Tetragonal Mn2CuAuIn8 from first principles

This crystal was modelled from MnCuIn4 (I422; itself made from Al2Cu by substitution) by replacing 50% of the Cu by Au in an ordered pattern.

Method
Structure relaxed by PBE in the program Quantum ESPRESSO. Also run on that structure: MS2 (VASP). Relaxed separately: the machine-learned potential PET-OMat-S.

Computing times, on virtual CPUs of a shared server
Method | k-points | One run
PBE (Quantum ESPRESSO) | 6×5×5 | 4.2 min on 16 CPUs
MS2 (VASP) | 6×5×5 | not given
PET-OMat-S | n/a | under 1 s on 1 CPU
One run is the wall time to compute the 12-atom cell from scratch, at fixed geometry with those k-points, plus any analysis of its bands, orbitals and charges, which differs between methods.

The formation energy's elemental references include antiferromagnetic fcc Mn. Bulk Mn2CuAuIn8 was computed with parallel spins. At its relaxed geometry under PBE, one antiparallel start ends about 95 meV per magnetic atom lower, so the moment, gap and stability given are not the ground state's.

Structure
The crystal is tetragonal (P422). Its primitive cell in POSCAR format:
Mn2CuAuIn8
1.0
0 0 5.5067
-6.8206 0 0
0 -6.8206 0
Mn Au Cu In
2 1 1 8
Direct
0.5 0 0
0 0.5 0.5
0 0 0
0.5 0.5 0.5
0.2543 0.8302 0.6591
0.7457 0.3409 0.1698
0.2543 0.3409 0.8302
0.7457 0.8302 0.3409
0.2543 0.6591 0.1698
0.7457 0.1698 0.6591
0.2543 0.1698 0.3409
0.7457 0.6591 0.8302

Properties
Formation energy (eV/atom): PBE gives 0.023, PET-OMat-S gives −0.001
Spin moment per atom (μB): PBE gives 0.53, MS2 gives 0.61
Volume per atom (Å³): PBE gives 21.35, PET-OMat-S gives 20.75
Bulk modulus (GPa): PET-OMat-S gives 71

It has no band gap in PBE, and the states at the Fermi level are mainly Mn d and In p.

Stability
At 0 K, PET-OMat-S finds no imaginary vibration in a supercell of 24 atoms. In PBE it is unstable against its elements.